Relaxed structures: Pb3ZrTi2O9

In Pb3ZrTi2O9, one Pb atom in 6 (site 1 of 3) was replaced by Ga, Sb or Bi. All runs used one cell of 30 atoms, in which the atoms and the lattice relaxed.

Ga substituting for Pb (site 1 of 3) in Pb3ZrTi2O9 (P4mm), 1 in 6, spin-polarized, relaxed in PBEsol (VASP):
{"group": "I4mm", "cell": {"a": 5.544, "c": 25.782}, "sites": [["Ga", "2a", 0, 0, 0.0426], ["O", "4b", 0, 0.5, 0.0018], ["O", "4b", 0, 0.5, 0.1589], ["O", "4b", 0, 0.5, 0.3408], ["O", "8c", 0.242, 0.242, 0.0775], ["O", "8c", 0.247, 0.247, 0.4207], ["O", "8c", 0.2499, 0.2499, 0.7423], ["Pb", "2a", 0, 0, 0.1823], ["Pb", "2a", 0, 0, 0.3616], ["Pb", "2a", 0, 0, 0.5136], ["Pb", "2a", 0, 0, 0.6816], ["Pb", "2a", 0, 0, 0.8639], ["Ti", "4b", 0, 0.5, 0.0906], ["Ti", "4b", 0, 0.5, 0.4339], ["Zr", "4b", 0, 0.5, 0.2654]]}

Sb substituting for Pb (site 1 of 3) in Pb3ZrTi2O9 (P4mm), 1 in 6, spin-polarized, relaxed in PBEsol (VASP):
{"group": "I4mm", "cell": {"a": 5.605, "c": 25.117}, "sites": [["O", "4b", 0, 0.5, 0.003], ["O", "4b", 0, 0.5, 0.1617], ["O", "4b", 0, 0.5, 0.3422], ["O", "8c", 0.2372, 0.2372, 0.0778], ["O", "8c", 0.2473, 0.2473, 0.4214], ["O", "8c", 0.2495, 0.2495, 0.7433], ["Pb", "2a", 0, 0, 0.1817], ["Pb", "2a", 0, 0, 0.3612], ["Pb", "2a", 0, 0, 0.5114], ["Pb", "2a", 0, 0, 0.6819], ["Pb", "2a", 0, 0, 0.8636], ["Sb", "2a", 0, 0, 0.0328], ["Ti", "4b", 0, 0.5, 0.091], ["Ti", "4b", 0, 0.5, 0.4315], ["Zr", "4b", 0, 0.5, 0.2643]]}

Bi substituting for Pb (site 1 of 3) in Pb3ZrTi2O9 (P4mm), 1 in 6, spin-polarized, relaxed in PBEsol (VASP):
{"group": "I4mm", "cell": {"a": 5.614, "c": 24.967}, "sites": [["Bi", "2a", 0, 0, 0.0263], ["O", "4b", 0, 0.5, 0.0031], ["O", "4b", 0, 0.5, 0.1627], ["O", "4b", 0, 0.5, 0.3426], ["O", "8c", 0.2427, 0.2427, 0.0787], ["O", "8c", 0.2495, 0.2495, 0.4217], ["O", "8c", 0.2496, 0.2496, 0.7435], ["Pb", "2a", 0, 0, 0.1808], ["Pb", "2a", 0, 0, 0.3614], ["Pb", "2a", 0, 0, 0.5145], ["Pb", "2a", 0, 0, 0.6812], ["Pb", "2a", 0, 0, 0.8622], ["Ti", "4b", 0, 0.5, 0.0915], ["Ti", "4b", 0, 0.5, 0.4305], ["Zr", "4b", 0, 0.5, 0.2637]]}
